Relaxed structures: GaAl4As5

Films of GaAl4As5 with (100) faces were cut to different thicknesses. Each has the bulk's composition, and bare surfaces. Indices refer to the conventional cell of the ordered crystal (Imm2). On the cubic axes of the simpler crystal in which Al and Ga aren't told apart, (100) is of the type {110}. The in-plane lattice was held at the bulk's, and all atoms relaxed.

GaAl4As5 (Imm2), relaxed in PBE (GPAW):
{"group": "Imm2", "cell": {"a": 4.062, "b": 20.302, "c": 5.739}, "sites": [["Al", "4d", 0, 0.2001, 0.9998], ["Al", "4d", 0, 0.3998, 0], ["As", "2b", 0, 0.5, 0.2472], ["As", "4d", 0, 0.1006, 0.2512], ["As", "4d", 0, 0.2999, 0.2504], ["Ga", "2a", 0, 0, 0.0001]]}

The (100) surface of GaAl4As5 (Imm2), 4.1 Å film, relaxed in PBE (GPAW):
20
Lattice="5.7394 0 0 0 20.3021 0 0 0 15.0312" pbc="T T F"
As 1.68 0 6.268
As 1.663 4.058 6.276
As 1.66 8.111 6.254
As 1.66 12.191 6.254
As 1.663 16.245 6.276
Ga 2.652 10.151 7.245
Al 2.643 2.032 7.265
Al 2.631 6.089 7.266
Al 2.631 14.213 7.266
Al 2.643 18.27 7.265
Ga 5.521 0 7.786
Al 5.5 4.062 7.765
Al 5.512 8.119 7.766
Al 5.512 12.184 7.766
Al 5.5 16.24 7.765
As 4.53 2.04 8.777
As 4.532 6.094 8.755
As 4.549 10.151 8.763
As 4.532 14.209 8.755
As 4.53 18.262 8.777

The (100) surface of GaAl4As5 (Imm2), 6.1 Å film, relaxed in PBE (GPAW):
30
Lattice="5.7394 0 0 0 20.3021 0 0 0 17.0624" pbc="T T F"
As 1.418 0 6.251
As 1.413 4.055 6.282
As 1.414 8.108 6.274
As 1.414 12.194 6.274
As 1.413 16.247 6.282
Al 2.642 2.025 6.901
Al 2.638 6.081 6.918
Ga 2.659 10.151 6.893
Al 2.638 14.221 6.918
Al 2.642 18.277 6.901
Ga 0.276 0 8.531
As 4.509 2.038 8.531
Al 0.275 4.056 8.531
As 4.522 6.081 8.531
Al 0.275 8.107 8.531
As 4.55 10.151 8.531
Al 0.275 12.195 8.531
As 4.522 14.221 8.531
Al 0.275 16.246 8.531
As 4.509 18.264 8.531
Al 2.638 6.081 10.144
Al 2.638 14.221 10.144
Al 2.642 2.025 10.162
Ga 2.659 10.151 10.17
Al 2.642 18.277 10.162
As 1.418 0 10.812
As 1.413 4.055 10.781
As 1.414 8.108 10.788
As 1.414 12.194 10.788
As 1.413 16.247 10.781

The (100) surface of GaAl4As5 (Imm2), 8.1 Å film, relaxed in PBE (GPAW):
40
Lattice="5.7394 0 0 0 20.3021 0 0 0 19.0936" pbc="T T F"
As 1.413 8.106 6.246
As 1.413 12.196 6.246
As 1.417 0 6.251
As 1.413 4.054 6.265
As 1.413 16.248 6.265
Al 2.575 2.026 7.018
Al 2.571 6.081 7.023
Ga 2.592 10.151 6.986
Al 2.571 14.221 7.023
Al 2.575 18.276 7.018
Ga 0.16 0 8.421
Al 0.166 4.06 8.409
Al 0.166 8.114 8.395
Al 0.166 12.188 8.395
Al 0.166 16.242 8.409
As 4.444 2.043 8.599
As 4.453 6.088 8.587
As 4.475 10.151 8.574
As 4.453 14.214 8.587
As 4.444 18.259 8.599
As 1.606 0 10.519
As 1.583 4.063 10.506
As 1.574 8.108 10.495
As 1.574 12.194 10.495
As 1.583 16.239 10.506
Al 3.036 2.037 10.698
Al 3.036 6.091 10.685
Ga 3.03 10.151 10.673
Al 3.036 14.211 10.685
Al 3.036 18.265 10.698
Ga 5.462 0 12.108
Al 5.44 4.07 12.071
Al 5.444 8.125 12.076
Al 5.444 12.177 12.076
Al 5.44 16.232 12.071
As 4.283 2.045 12.848
As 4.282 6.097 12.829
As 4.287 10.151 12.843
As 4.282 14.205 12.829
As 4.283 18.257 12.848
